Relaxed structures: SnO2

Hydrostatic pressure was applied to SnO2. The atoms and the lattice relaxed at each pressure.

SnO2 (P42/mnm), at 1.5 GPa, relaxed in PBEsol (VASP):
{"group": "P4_2/mnm", "cell": {"a": 4.758, "c": 3.212}, "sites": [["O", "4f", 0.1939, 0.8061, 0.5], ["Sn", "2a", 0, 0, 0]]}

SnO2 (P42/mnm), at 1.5 GPa, relaxed in LDA (ABINIT):
{"group": "P4_2/mnm", "cell": {"a": 4.711, "c": 3.191}, "sites": [["O", "4f", 0.1939, 0.8061, 0.5], ["Sn", "2a", 0, 0, 0]]}

SnO2 (P42/mnm), at 3 GPa, relaxed in PBEsol (VASP):
{"group": "P4_2/mnm", "cell": {"a": 4.743, "c": 3.208}, "sites": [["O", "4f", 0.194, 0.806, 0.5], ["Sn", "2a", 0, 0, 0]]}

SnO2 (P42/mnm), at 3 GPa, relaxed in LDA (ABINIT):
{"group": "P4_2/mnm", "cell": {"a": 4.697, "c": 3.187}, "sites": [["O", "4f", 0.194, 0.806, 0.5], ["Sn", "2a", 0, 0, 0]]}

SnO2 (P42/mnm), at 6 GPa, relaxed in PBEsol (VASP):
{"group": "P4_2/mnm", "cell": {"a": 4.715, "c": 3.2}, "sites": [["O", "4f", 0.1942, 0.8058, 0.5], ["Sn", "2a", 0, 0, 0]]}
